Relaxed structures: RuP4

In RuP4, one Ru atom in 6 (site 1 of 2) was replaced by Co, Tc or Ir. All runs used one cell of 30 atoms, in which the atoms and the lattice relaxed.

Co substituting for Ru (site 1 of 2) in RuP4 (P-1), 1 in 6, spin-polarized, relaxed in PBEsol:
{"group": "P-1", "cell": {"a": 7.738, "b": 8.231, "c": 8.853, "alpha": 115.29, "beta": 92.43, "gamma": 112.97}, "sites": [["Co", "1a", 0, 0, 0], ["P", "2i", 0.0137, 0.3035, 0.1822], ["P", "2i", 0.033, 0.6678, 0.5665], ["P", "2i", 0.121, 0.6995, 0.1499], ["P", "2i", 0.156, 0.0687, 0.5087], ["P", "2i", 0.1578, 0.0021, 0.2306], ["P", "2i", 0.2245, 0.3884, 0.6029], ["P", "2i", 0.2689, 0.1109, 0.9029], ["P", "2i", 0.3358, 0.5025, 0.2727], ["P", "2i", 0.3444, 0.4339, 0.996], ["P", "2i", 0.3742, 0.8051, 0.3532], ["P", "2i", 0.4692, 0.8357, 0.934], ["P", "2i", 0.4805, 0.1849, 0.3127], ["Ru", "1h", 0.5, 0.5, 0.5], ["Ru", "2i", 0.1802, 0.5563, 0.8824], ["Ru", "2i", 0.3208, 0.9491, 0.6231]]}

Tc substituting for Ru (site 1 of 2) in RuP4 (P-1), 1 in 6, relaxed in PBEsol:
{"group": "P-1", "cell": {"a": 7.829, "b": 8.302, "c": 8.792, "alpha": 114.73, "beta": 93.0, "gamma": 113.12}, "sites": [["P", "2i", 0.0165, 0.3111, 0.1851], ["P", "2i", 0.0351, 0.6652, 0.5657], ["P", "2i", 0.1235, 0.6959, 0.1483], ["P", "2i", 0.1547, 0.0661, 0.5061], ["P", "2i", 0.165, 0.9968, 0.227], ["P", "2i", 0.2246, 0.384, 0.5989], ["P", "2i", 0.2746, 0.1133, 0.8998], ["P", "2i", 0.3357, 0.5029, 0.2725], ["P", "2i", 0.3456, 0.4314, 0.9926], ["P", "2i", 0.3774, 0.8023, 0.3503], ["P", "2i", 0.4647, 0.8339, 0.935], ["P", "2i", 0.4843, 0.1888, 0.3143], ["Ru", "1h", 0.5, 0.5, 0.5], ["Ru", "2i", 0.177, 0.5498, 0.8776], ["Ru", "2i", 0.3237, 0.9481, 0.6204], ["Tc", "1a", 0, 0, 0]]}

Ir substituting for Ru (site 1 of 2) in RuP4 (P-1), 1 in 6, relaxed in PBEsol:
{"group": "P-1", "cell": {"a": 7.764, "b": 8.273, "c": 8.901, "alpha": 115.27, "beta": 92.43, "gamma": 112.91}, "sites": [["Ir", "1a", 0, 0, 0], ["P", "2i", 0.0174, 0.3159, 0.1895], ["P", "2i", 0.033, 0.6667, 0.5647], ["P", "2i", 0.1227, 0.6984, 0.1486], ["P", "2i", 0.1562, 0.0686, 0.5094], ["P", "2i", 0.1628, 0.0016, 0.2333], ["P", "2i", 0.2244, 0.3875, 0.602], ["P", "2i", 0.2791, 0.1156, 0.8997], ["P", "2i", 0.3389, 0.5036, 0.2731], ["P", "2i", 0.3451, 0.4347, 0.9956], ["P", "2i", 0.3753, 0.8044, 0.3526], ["P", "2i", 0.4664, 0.8344, 0.933], ["P", "2i", 0.4824, 0.1872, 0.3136], ["Ru", "1h", 0.5, 0.5, 0.5], ["Ru", "2i", 0.1791, 0.5537, 0.8809], ["Ru", "2i", 0.3209, 0.9483, 0.622]]}
